Relaxed structures: Sc6AlInN8

A uniaxial stress strained Sc6AlInN8 along [010]. Positive strain is tensile. Indices refer to the conventional cell of the ordered crystal (P2/m). On the hexagonal axes of the simpler crystal in which Al and In aren't told apart, [010] is of the type <11-20>. The atoms and the rest of the lattice relaxed, so that the only stress is the imposed one.

Sc6AlInN8 (P2/m), -1% uniaxial strain along [010], relaxed in PBE (VASP):
{"group": "P2/m", "cell": {"a": 5.541, "b": 3.158, "c": 10.489, "beta": 100.16}, "sites": [["Al", "1g", 0.5, 0, 0.5], ["In", "1f", 0, 0.5, 0.5], ["N", "2m", 0.144, 0, 0.3756], ["N", "2m", 0.3776, 0, 0.1256], ["N", "2n", 0.1259, 0.5, 0.8722], ["N", "2n", 0.3882, 0.5, 0.618], ["Sc", "1a", 0, 0, 0], ["Sc", "1e", 0.5, 0.5, 0], ["Sc", "2m", 0.2511, 0, 0.7462], ["Sc", "2n", 0.2532, 0.5, 0.2536]]}

Sc6AlInN8 (P2/m), -0.5% uniaxial strain along [010], relaxed in PBE (VASP):
{"group": "P2/m", "cell": {"a": 5.535, "b": 3.174, "c": 10.482, "beta": 100.24}, "sites": [["Al", "1g", 0.5, 0, 0.5], ["In", "1f", 0, 0.5, 0.5], ["N", "2m", 0.145, 0, 0.3758], ["N", "2m", 0.3778, 0, 0.1256], ["N", "2n", 0.1257, 0.5, 0.8721], ["N", "2n", 0.3876, 0.5, 0.6183], ["Sc", "1a", 0, 0, 0], ["Sc", "1e", 0.5, 0.5, 0], ["Sc", "2m", 0.2508, 0, 0.7462], ["Sc", "2n", 0.2535, 0.5, 0.2536]]}

Sc6AlInN8 (P2/m), +0.5% uniaxial strain along [010], relaxed in PBE (VASP):
{"group": "P2/m", "cell": {"a": 5.521, "b": 3.206, "c": 10.47, "beta": 100.39}, "sites": [["Al", "1g", 0.5, 0, 0.5], ["In", "1f", 0, 0.5, 0.5], ["N", "2m", 0.1469, 0, 0.3762], ["N", "2m", 0.3782, 0, 0.1256], ["N", "2n", 0.1252, 0.5, 0.8721], ["N", "2n", 0.3864, 0.5, 0.6187], ["Sc", "1a", 0, 0, 0], ["Sc", "1e", 0.5, 0.5, 0], ["Sc", "2m", 0.2502, 0, 0.7463], ["Sc", "2n", 0.2541, 0.5, 0.2538]]}

Sc6AlInN8 (P2/m), +1% uniaxial strain along [010], relaxed in PBE (VASP):
{"group": "P2/m", "cell": {"a": 5.515, "b": 3.222, "c": 10.465, "beta": 100.48}, "sites": [["Al", "1g", 0.5, 0, 0.5], ["In", "1f", 0, 0.5, 0.5], ["N", "2m", 0.1479, 0, 0.3764], ["N", "2m", 0.3785, 0, 0.1255], ["N", "2n", 0.1249, 0.5, 0.8721], ["N", "2n", 0.3858, 0.5, 0.619], ["Sc", "1a", 0, 0, 0], ["Sc", "1e", 0.5, 0.5, 0], ["Sc", "2m", 0.2499, 0, 0.7464], ["Sc", "2n", 0.2544, 0.5, 0.2538]]}

Sc6AlInN8 (P2/m), +1% uniaxial strain along [010], other dimensions held, relaxed in PBE (VASP):
{"group": "P2/m", "cell": {"a": 5.528, "b": 3.222, "c": 10.476, "beta": 100.31}, "sites": [["Al", "1g", 0.5, 0, 0.5], ["In", "1f", 0, 0.5, 0.5], ["N", "2m", 0.1472, 0, 0.3763], ["N", "2m", 0.3783, 0, 0.1256], ["N", "2n", 0.1251, 0.5, 0.8721], ["N", "2n", 0.3862, 0.5, 0.619], ["Sc", "1a", 0, 0, 0], ["Sc", "1e", 0.5, 0.5, 0], ["Sc", "2m", 0.2505, 0, 0.7464], ["Sc", "2n", 0.2541, 0.5, 0.2539]]}
